Relaxed structures: Mg2Ni10As3P

Biaxial strain was applied to Mg2Ni10As3P in the (010) plane. Positive strain is tensile. Indices refer to the conventional cell of the ordered crystal (C2). The atoms and the rest of the lattice relaxed, so that the only stress is the imposed one.

Mg2Ni10As3P (C2), relaxed in HSEsol:
{"group": "C2", "cell": {"a": 7.344, "b": 9.01, "c": 6.838, "beta": 117.71}, "sites": [["As", "2a", 0, 0.2517, 0], ["As", "2a", 0, 0.7485, 0], ["As", "2b", 0, 0.2519, 0.5], ["Mg", "4c", 0.0042, 0.9959, 0.748], ["Ni", "2a", 0, 0.5007, 0], ["Ni", "2b", 0, 0.5019, 0.5], ["Ni", "4c", 0.1918, 0.6472, 0.8384], ["Ni", "4c", 0.1928, 0.6457, 0.3534], ["Ni", "4c", 0.1945, 0.3579, 0.8461], ["Ni", "4c", 0.21, 0.3549, 0.3561], ["P", "2b", 0, 0.742, 0.5]]}

Mg2Ni10As3P (C2), -1.5% biaxial strain in the (010) plane, relaxed in r2SCAN:
{"group": "C2", "cell": {"a": 7.337, "b": 9.136, "c": 6.903, "beta": 118.11}, "sites": [["As", "2a", 0, 0.2493, 0], ["As", "2b", 0, 0.2493, 0.5], ["As", "2b", 0, 0.7516, 0.5], ["Mg", "4c", 0.004, 0.9961, 0.2475], ["Ni", "2a", 0, 0.5013, 0], ["Ni", "2b", 0, 0.5013, 0.5], ["Ni", "4c", 0.1903, 0.6435, 0.3377], ["Ni", "4c", 0.1914, 0.6417, 0.8533], ["Ni", "4c", 0.1921, 0.3625, 0.3457], ["Ni", "4c", 0.2075, 0.3575, 0.8546], ["P", "2a", 0, 0.7445, 0]]}

Mg2Ni10As3P (C2), -1.5% biaxial strain in the (010) plane, relaxed in PBEsol:
{"group": "C2", "cell": {"a": 7.305, "b": 9.213, "c": 6.786, "beta": 117.74}, "sites": [["As", "2a", 0, 0.2513, 0], ["As", "2b", 0, 0.2517, 0.5], ["As", "2b", 0, 0.7491, 0.5], ["Mg", "4c", 0.0044, 0.9964, 0.2487], ["Ni", "2a", 0, 0.5007, 0], ["Ni", "2b", 0, 0.5013, 0.5], ["Ni", "4c", 0.1927, 0.6425, 0.3383], ["Ni", "4c", 0.1934, 0.641, 0.8549], ["Ni", "4c", 0.1951, 0.3633, 0.3471], ["Ni", "4c", 0.2096, 0.3583, 0.8557], ["P", "2a", 0, 0.7427, 0]]}

Mg2Ni10As3P (C2), -1.5% biaxial strain in the (010) plane, relaxed in HSE06:
{"group": "C2", "cell": {"a": 7.3, "b": 9.276, "c": 6.82, "beta": 117.82}, "sites": [["As", "2a", 0, 0.2562, 0], ["As", "2a", 0, 0.7447, 0], ["As", "2b", 0, 0.2555, 0.5], ["Mg", "4c", 0.0044, 0.9969, 0.75], ["Ni", "2a", 0, 0.501, 0], ["Ni", "2b", 0, 0.5012, 0.5], ["Ni", "4c", 0.1949, 0.6456, 0.839], ["Ni", "4c", 0.1958, 0.6439, 0.356], ["Ni", "4c", 0.1978, 0.3597, 0.8477], ["Ni", "4c", 0.2138, 0.3555, 0.3582], ["P", "2b", 0, 0.7383, 0.5]]}

Mg2Ni10As3P (C2), -1.5% biaxial strain in the (010) plane, relaxed in HSEsol:
{"group": "C2", "cell": {"a": 7.234, "b": 9.188, "c": 6.736, "beta": 117.71}, "sites": [["As", "2a", 0, 0.2558, 0], ["As", "2a", 0, 0.7452, 0], ["As", "2b", 0, 0.255, 0.5], ["Mg", "4c", 0.0045, 0.9968, 0.75], ["Ni", "2a", 0, 0.5009, 0], ["Ni", "2b", 0, 0.5013, 0.5], ["Ni", "4c", 0.1948, 0.6452, 0.8392], ["Ni", "4c", 0.1956, 0.6434, 0.3556], ["Ni", "4c", 0.1976, 0.3601, 0.8473], ["Ni", "4c", 0.2128, 0.3559, 0.358], ["P", "2b", 0, 0.7389, 0.5]]}

Mg2Ni10As3P (C2), +1.5% biaxial strain in the (010) plane, relaxed in r2SCAN:
{"group": "C2", "cell": {"a": 7.561, "b": 8.813, "c": 7.113, "beta": 118.11}, "sites": [["As", "2a", 0, 0.2441, 0], ["As", "2b", 0, 0.2419, 0.5], ["As", "2b", 0, 0.7578, 0.5], ["Mg", "4c", 0.0047, 0.9947, 0.2444], ["Ni", "2a", 0, 0.5024, 0], ["Ni", "2b", 0, 0.5007, 0.5], ["Ni", "4c", 0.1857, 0.6475, 0.3364], ["Ni", "4c", 0.1871, 0.3582, 0.3435], ["Ni", "4c", 0.1875, 0.6458, 0.8501], ["Ni", "4c", 0.2044, 0.3557, 0.8527], ["P", "2a", 0, 0.7495, 0]]}

Mg2Ni10As3P (C2), +1.5% biaxial strain in the (010) plane, relaxed in PBEsol:
{"group": "C2", "cell": {"a": 7.527, "b": 8.872, "c": 6.992, "beta": 117.74}, "sites": [["As", "2a", 0, 0.2456, 0], ["As", "2b", 0, 0.244, 0.5], ["As", "2b", 0, 0.7557, 0.5], ["Mg", "4c", 0.0049, 0.9948, 0.2455], ["Ni", "2a", 0, 0.5019, 0], ["Ni", "2b", 0, 0.5007, 0.5], ["Ni", "4c", 0.1875, 0.6466, 0.3371], ["Ni", "4c", 0.1888, 0.6453, 0.8511], ["Ni", "4c", 0.1895, 0.359, 0.3446], ["Ni", "4c", 0.2054, 0.3564, 0.8533], ["P", "2a", 0, 0.748, 0]]}

Mg2Ni10As3P (C2), +1.5% biaxial strain in the (010) plane, relaxed in HSE06:
{"group": "C2", "cell": {"a": 7.523, "b": 8.922, "c": 7.028, "beta": 117.82}, "sites": [["As", "2a", 0, 0.2479, 0], ["As", "2a", 0, 0.7517, 0], ["As", "2b", 0, 0.2492, 0.5], ["Mg", "4c", 0.0045, 0.995, 0.7462], ["Ni", "2a", 0, 0.5004, 0], ["Ni", "2b", 0, 0.5025, 0.5], ["Ni", "4c", 0.1891, 0.6498, 0.8377], ["Ni", "4c", 0.1906, 0.6482, 0.3518], ["Ni", "4c", 0.1916, 0.3552, 0.8449], ["Ni", "4c", 0.2087, 0.3536, 0.3553], ["P", "2b", 0, 0.7445, 0.5]]}

Mg2Ni10As3P (C2), +1.5% biaxial strain in the (010) plane, relaxed in HSEsol:
{"group": "C2", "cell": {"a": 7.455, "b": 8.843, "c": 6.941, "beta": 117.71}, "sites": [["As", "2a", 0, 0.2477, 0], ["As", "2a", 0, 0.7519, 0], ["As", "2b", 0, 0.2488, 0.5], ["Mg", "4c", 0.0044, 0.9951, 0.7464], ["Ni", "2a", 0, 0.5004, 0], ["Ni", "2b", 0, 0.5024, 0.5], ["Ni", "4c", 0.189, 0.6494, 0.8377], ["Ni", "4c", 0.1903, 0.6479, 0.3515], ["Ni", "4c", 0.1915, 0.3556, 0.8448], ["Ni", "4c", 0.2076, 0.3539, 0.3547], ["P", "2b", 0, 0.7449, 0.5]]}

Mg2Ni10As3P (C2), +3% biaxial strain in the (010) plane, relaxed in r2SCAN:
{"group": "C2", "cell": {"a": 7.673, "b": 8.662, "c": 7.218, "beta": 118.11}, "sites": [["As", "2a", 0, 0.2405, 0], ["As", "2b", 0, 0.2382, 0.5], ["As", "2b", 0, 0.7613, 0.5], ["Mg", "4c", 0.0436, 0.9949, 0.2638], ["Ni", "2a", 0, 0.5028, 0], ["Ni", "2b", 0, 0.5003, 0.5], ["Ni", "4c", 0.1836, 0.6498, 0.3357], ["Ni", "4c", 0.1843, 0.3554, 0.3416], ["Ni", "4c", 0.1846, 0.6486, 0.8484], ["Ni", "4c", 0.2019, 0.3535, 0.8529], ["P", "2a", 0, 0.7524, 0]]}

Mg2Ni10As3P (C2), +3% biaxial strain in the (010) plane, relaxed in PBEsol:
{"group": "C2", "cell": {"a": 7.638, "b": 8.731, "c": 7.096, "beta": 117.74}, "sites": [["As", "2a", 0, 0.2432, 0], ["As", "2b", 0, 0.2408, 0.5], ["As", "2b", 0, 0.7583, 0.5], ["Mg", "4c", 0.0114, 0.9942, 0.2474], ["Ni", "2a", 0, 0.5023, 0], ["Ni", "2b", 0, 0.5003, 0.5], ["Ni", "4c", 0.1854, 0.6487, 0.3364], ["Ni", "4c", 0.1869, 0.6475, 0.8497], ["Ni", "4c", 0.1872, 0.3567, 0.3434], ["Ni", "4c", 0.2041, 0.3553, 0.8528], ["P", "2a", 0, 0.7501, 0]]}

Mg2Ni10As3P (C2), +3% biaxial strain in the (010) plane, relaxed in HSE06:
{"group": "C2", "cell": {"a": 7.634, "b": 8.753, "c": 7.131, "beta": 117.82}, "sites": [["As", "2a", 0, 0.2436, 0], ["As", "2a", 0, 0.7552, 0], ["As", "2b", 0, 0.2455, 0.5], ["Mg", "4c", 0.0153, 0.9943, 0.7501], ["Ni", "2a", 0, 0.5, 0], ["Ni", "2b", 0, 0.5029, 0.5], ["Ni", "4c", 0.1864, 0.6523, 0.8367], ["Ni", "4c", 0.1879, 0.6507, 0.35], ["Ni", "4c", 0.1886, 0.3526, 0.8433], ["Ni", "4c", 0.2064, 0.3526, 0.3546], ["P", "2b", 0, 0.7476, 0.5]]}

Mg2Ni10As3P (C2), +3% biaxial strain in the (010) plane, relaxed in HSEsol:
{"group": "C2", "cell": {"a": 7.565, "b": 8.682, "c": 7.044, "beta": 117.71}, "sites": [["As", "2a", 0, 0.2437, 0], ["As", "2a", 0, 0.7552, 0], ["As", "2b", 0, 0.2455, 0.5], ["Mg", "4c", 0.0111, 0.9945, 0.7482], ["Ni", "2a", 0, 0.5, 0], ["Ni", "2b", 0, 0.5027, 0.5], ["Ni", "4c", 0.1864, 0.6518, 0.8368], ["Ni", "4c", 0.1878, 0.6504, 0.3499], ["Ni", "4c", 0.1886, 0.3531, 0.8434], ["Ni", "4c", 0.2056, 0.3529, 0.3539], ["P", "2b", 0, 0.7478, 0.5]]}

Mg2Ni10As3P (C2), +3% biaxial strain in the (010) plane, other dimensions held, relaxed in r2SCAN:
{"group": "C2", "cell": {"a": 7.673, "b": 8.96, "c": 7.218, "beta": 118.11}, "sites": [["As", "2a", 0, 0.2461, 0], ["As", "2b", 0, 0.244, 0.5], ["As", "2b", 0, 0.756, 0.5], ["Mg", "4c", 0.0061, 0.9943, 0.2441], ["Ni", "2a", 0, 0.5027, 0], ["Ni", "2b", 0, 0.5008, 0.5], ["Ni", "4c", 0.1851, 0.6488, 0.3356], ["Ni", "4c", 0.1867, 0.3572, 0.3432], ["Ni", "4c", 0.1874, 0.6467, 0.8505], ["Ni", "4c", 0.205, 0.3544, 0.8531], ["P", "2a", 0, 0.7476, 0]]}

Mg2Ni10As3P (C2), +3% biaxial strain in the (010) plane, other dimensions held, relaxed in PBEsol:
{"group": "C2", "cell": {"a": 7.638, "b": 9.029, "c": 7.096, "beta": 117.74}, "sites": [["As", "2a", 0, 0.2478, 0], ["As", "2b", 0, 0.2463, 0.5], ["As", "2b", 0, 0.7536, 0.5], ["Mg", "4c", 0.0059, 0.9943, 0.2454], ["Ni", "2a", 0, 0.5021, 0], ["Ni", "2b", 0, 0.5008, 0.5], ["Ni", "4c", 0.1869, 0.648, 0.3362], ["Ni", "4c", 0.1885, 0.6465, 0.8515], ["Ni", "4c", 0.1891, 0.358, 0.3444], ["Ni", "4c", 0.2059, 0.355, 0.8537], ["P", "2a", 0, 0.7458, 0]]}

Mg2Ni10As3P (C2), +3% biaxial strain in the (010) plane, other dimensions held, relaxed in HSE06:
{"group": "C2", "cell": {"a": 7.634, "b": 9.09, "c": 7.131, "beta": 117.82}, "sites": [["As", "2a", 0, 0.2507, 0], ["As", "2a", 0, 0.7492, 0], ["As", "2b", 0, 0.2518, 0.5], ["Mg", "4c", 0.0072, 0.9945, 0.747], ["Ni", "2a", 0, 0.5004, 0], ["Ni", "2b", 0, 0.503, 0.5], ["Ni", "4c", 0.1887, 0.652, 0.8369], ["Ni", "4c", 0.1904, 0.6502, 0.3522], ["Ni", "4c", 0.1916, 0.3531, 0.8448], ["Ni", "4c", 0.2097, 0.3516, 0.356], ["P", "2b", 0, 0.742, 0.5]]}

Mg2Ni10As3P (C2), +3% biaxial strain in the (010) plane, other dimensions held, relaxed in HSEsol:
{"group": "C2", "cell": {"a": 7.565, "b": 9.011, "c": 7.044, "beta": 117.71}, "sites": [["As", "2a", 0, 0.2505, 0], ["As", "2a", 0, 0.7493, 0], ["As", "2b", 0, 0.2516, 0.5], ["Mg", "4c", 0.0067, 0.9947, 0.7471], ["Ni", "2a", 0, 0.5004, 0], ["Ni", "2b", 0, 0.5028, 0.5], ["Ni", "4c", 0.1886, 0.6516, 0.8369], ["Ni", "4c", 0.1901, 0.6498, 0.3519], ["Ni", "4c", 0.1915, 0.3536, 0.8448], ["Ni", "4c", 0.2085, 0.3518, 0.3553], ["P", "2b", 0, 0.7423, 0.5]]}
